Relaxed structures: Hf3Nb3Al2C4

Hydrostatic pressure was applied to Hf3Nb3Al2C4. The atoms and the lattice relaxed at each pressure.

Hf3Nb3Al2C4 (P3m1), at 2 GPa, relaxed in r2SCAN (VASP):
{"group": "P3m1", "cell": {"a": 3.205, "c": 19.063}, "sites": [["Al", "1a", 0, 0, 0.2479], ["Al", "1a", 0, 0, 0.7521], ["C", "1b", "1/3", "2/3", 0.0634], ["C", "1b", "1/3", "2/3", 0.4324], ["C", "1c", "2/3", "1/3", 0.5769], ["C", "1c", "2/3", "1/3", 0.9259], ["Hf", "1a", 0, 0, 0.5058], ["Hf", "1c", "2/3", "1/3", 0.1268], ["Hf", "1c", "2/3", "1/3", 0.3694], ["Nb", "1a", 0, 0, 0.994], ["Nb", "1b", "1/3", "2/3", 0.6383], ["Nb", "1b", "1/3", "2/3", 0.8672]]}

Hf3Nb3Al2C4 (P3m1), at 2 GPa, relaxed in PBEsol (VASP):
{"group": "P3m1", "cell": {"a": 3.186, "c": 18.974}, "sites": [["Al", "1a", 0, 0, 0.2478], ["Al", "1a", 0, 0, 0.7522], ["C", "1b", "1/3", "2/3", 0.0627], ["C", "1b", "1/3", "2/3", 0.4327], ["C", "1c", "2/3", "1/3", 0.5773], ["C", "1c", "2/3", "1/3", 0.9259], ["Hf", "1a", 0, 0, 0.506], ["Hf", "1c", "2/3", "1/3", 0.1262], ["Hf", "1c", "2/3", "1/3", 0.3698], ["Nb", "1a", 0, 0, 0.9938], ["Nb", "1b", "1/3", "2/3", 0.6382], ["Nb", "1b", "1/3", "2/3", 0.8674]]}

Hf3Nb3Al2C4 (P3m1), at 4 GPa, relaxed in r2SCAN (VASP):
{"group": "P3m1", "cell": {"a": 3.195, "c": 18.995}, "sites": [["Al", "1a", 0, 0, 0.2479], ["Al", "1a", 0, 0, 0.7521], ["C", "1b", "1/3", "2/3", 0.0635], ["C", "1b", "1/3", "2/3", 0.4323], ["C", "1c", "2/3", "1/3", 0.577], ["C", "1c", "2/3", "1/3", 0.9258], ["Hf", "1a", 0, 0, 0.5057], ["Hf", "1c", "2/3", "1/3", 0.1271], ["Hf", "1c", "2/3", "1/3", 0.369], ["Nb", "1a", 0, 0, 0.994], ["Nb", "1b", "1/3", "2/3", 0.6387], ["Nb", "1b", "1/3", "2/3", 0.8668]]}

Hf3Nb3Al2C4 (P3m1), at 4 GPa, relaxed in PBEsol (VASP):
{"group": "P3m1", "cell": {"a": 3.176, "c": 18.906}, "sites": [["Al", "1a", 0, 0, 0.2478], ["Al", "1a", 0, 0, 0.7522], ["C", "1b", "1/3", "2/3", 0.0629], ["C", "1b", "1/3", "2/3", 0.4326], ["C", "1c", "2/3", "1/3", 0.5774], ["C", "1c", "2/3", "1/3", 0.9258], ["Hf", "1a", 0, 0, 0.5059], ["Hf", "1c", "2/3", "1/3", 0.1266], ["Hf", "1c", "2/3", "1/3", 0.3694], ["Nb", "1a", 0, 0, 0.9939], ["Nb", "1b", "1/3", "2/3", 0.6385], ["Nb", "1b", "1/3", "2/3", 0.867]]}

Hf3Nb3Al2C4 (P3m1), at 6 GPa, relaxed in r2SCAN (VASP):
{"group": "P3m1", "cell": {"a": 3.185, "c": 18.93}, "sites": [["Al", "1a", 0, 0, 0.2479], ["Al", "1a", 0, 0, 0.7521], ["C", "1b", "1/3", "2/3", 0.0636], ["C", "1b", "1/3", "2/3", 0.4321], ["C", "1c", "2/3", "1/3", 0.577], ["C", "1c", "2/3", "1/3", 0.9258], ["Hf", "1a", 0, 0, 0.5057], ["Hf", "1c", "2/3", "1/3", 0.1275], ["Hf", "1c", "2/3", "1/3", 0.3686], ["Nb", "1a", 0, 0, 0.9941], ["Nb", "1b", "1/3", "2/3", 0.639], ["Nb", "1b", "1/3", "2/3", 0.8665]]}

Hf3Nb3Al2C4 (P3m1), at 6 GPa, relaxed in PBEsol (VASP):
{"group": "P3m1", "cell": {"a": 3.166, "c": 18.841}, "sites": [["Al", "1a", 0, 0, 0.2477], ["Al", "1a", 0, 0, 0.7522], ["C", "1b", "1/3", "2/3", 0.063], ["C", "1b", "1/3", "2/3", 0.4324], ["C", "1c", "2/3", "1/3", 0.5775], ["C", "1c", "2/3", "1/3", 0.9258], ["Hf", "1a", 0, 0, 0.5059], ["Hf", "1c", "2/3", "1/3", 0.127], ["Hf", "1c", "2/3", "1/3", 0.369], ["Nb", "1a", 0, 0, 0.9939], ["Nb", "1b", "1/3", "2/3", 0.6389], ["Nb", "1b", "1/3", "2/3", 0.8667]]}

Hf3Nb3Al2C4 (P3m1), at 8 GPa, relaxed in r2SCAN (VASP):
{"group": "P3m1", "cell": {"a": 3.175, "c": 18.868}, "sites": [["Al", "1a", 0, 0, 0.2479], ["Al", "1a", 0, 0, 0.7521], ["C", "1b", "1/3", "2/3", 0.0637], ["C", "1b", "1/3", "2/3", 0.432], ["C", "1c", "2/3", "1/3", 0.5771], ["C", "1c", "2/3", "1/3", 0.9257], ["Hf", "1a", 0, 0, 0.5056], ["Hf", "1c", "2/3", "1/3", 0.1279], ["Hf", "1c", "2/3", "1/3", 0.3683], ["Nb", "1a", 0, 0, 0.9941], ["Nb", "1b", "1/3", "2/3", 0.6393], ["Nb", "1b", "1/3", "2/3", 0.8662]]}

Hf3Nb3Al2C4 (P3m1), at 8 GPa, relaxed in PBEsol (VASP):
{"group": "P3m1", "cell": {"a": 3.156, "c": 18.78}, "sites": [["Al", "1a", 0, 0, 0.2477], ["Al", "1a", 0, 0, 0.7522], ["C", "1b", "1/3", "2/3", 0.0631], ["C", "1b", "1/3", "2/3", 0.4323], ["C", "1c", "2/3", "1/3", 0.5775], ["C", "1c", "2/3", "1/3", 0.9257], ["Hf", "1a", 0, 0, 0.5058], ["Hf", "1c", "2/3", "1/3", 0.1274], ["Hf", "1c", "2/3", "1/3", 0.3686], ["Nb", "1a", 0, 0, 0.994], ["Nb", "1b", "1/3", "2/3", 0.6392], ["Nb", "1b", "1/3", "2/3", 0.8664]]}
